Relaxed structures: HfTiN2

Biaxial strain was applied to HfTiN2 in the (001) plane. Positive strain is tensile. Indices refer to the conventional cell of the ordered crystal (Pmmn). On the cubic axes of the simpler crystal in which Ti and Hf aren't told apart, (001) is of the type {110}. The atoms and the rest of the lattice relaxed, so that the only stress is the imposed one.

HfTiN2 (Pmmn), -1.5% biaxial strain in the (001) plane, relaxed in PBE (VASP):
{"group": "Pmmn", "origin": 2, "cell": {"a": 3.078, "b": 4.348, "c": 6.288}, "sites": [["Hf", "2a", 0.25, 0.25, 0.8646], ["N", "2b", 0.25, 0.75, 0.3819], ["N", "2b", 0.25, 0.75, 0.872], ["Ti", "2a", 0.25, 0.25, 0.3847]]}

HfTiN2 (Pmmn), -0.75% biaxial strain in the (001) plane, relaxed in PBE (VASP):
{"group": "Pmmn", "origin": 2, "cell": {"a": 3.102, "b": 4.381, "c": 6.257}, "sites": [["Hf", "2a", 0.25, 0.25, 0.865], ["N", "2b", 0.25, 0.75, 0.3816], ["N", "2b", 0.25, 0.75, 0.8722], ["Ti", "2a", 0.25, 0.25, 0.3842]]}

HfTiN2 (Pmmn), +0.75% biaxial strain in the (001) plane, relaxed in PBE (VASP):
{"group": "Pmmn", "origin": 2, "cell": {"a": 3.148, "b": 4.447, "c": 6.199}, "sites": [["Hf", "2a", 0.25, 0.25, 0.8654], ["N", "2b", 0.25, 0.75, 0.381], ["N", "2b", 0.25, 0.75, 0.8726], ["Ti", "2a", 0.25, 0.25, 0.3835]]}

HfTiN2 (Pmmn), +1.5% biaxial strain in the (001) plane, relaxed in PBE (VASP):
{"group": "Pmmn", "origin": 2, "cell": {"a": 3.172, "b": 4.48, "c": 6.17}, "sites": [["Hf", "2a", 0.25, 0.25, 0.8657], ["N", "2b", 0.25, 0.75, 0.3807], ["N", "2b", 0.25, 0.75, 0.8727], ["Ti", "2a", 0.25, 0.25, 0.3832]]}

HfTiN2 (Pmmn), +1.5% biaxial strain in the (001) plane, other dimensions held, relaxed in PBE (VASP):
{"group": "Pmmn", "origin": 2, "cell": {"a": 3.172, "b": 4.48, "c": 6.227}, "sites": [["Hf", "2a", 0.25, 0.25, 0.8652], ["N", "2b", 0.25, 0.75, 0.3802], ["N", "2b", 0.25, 0.75, 0.8733], ["Ti", "2a", 0.25, 0.25, 0.3841]]}
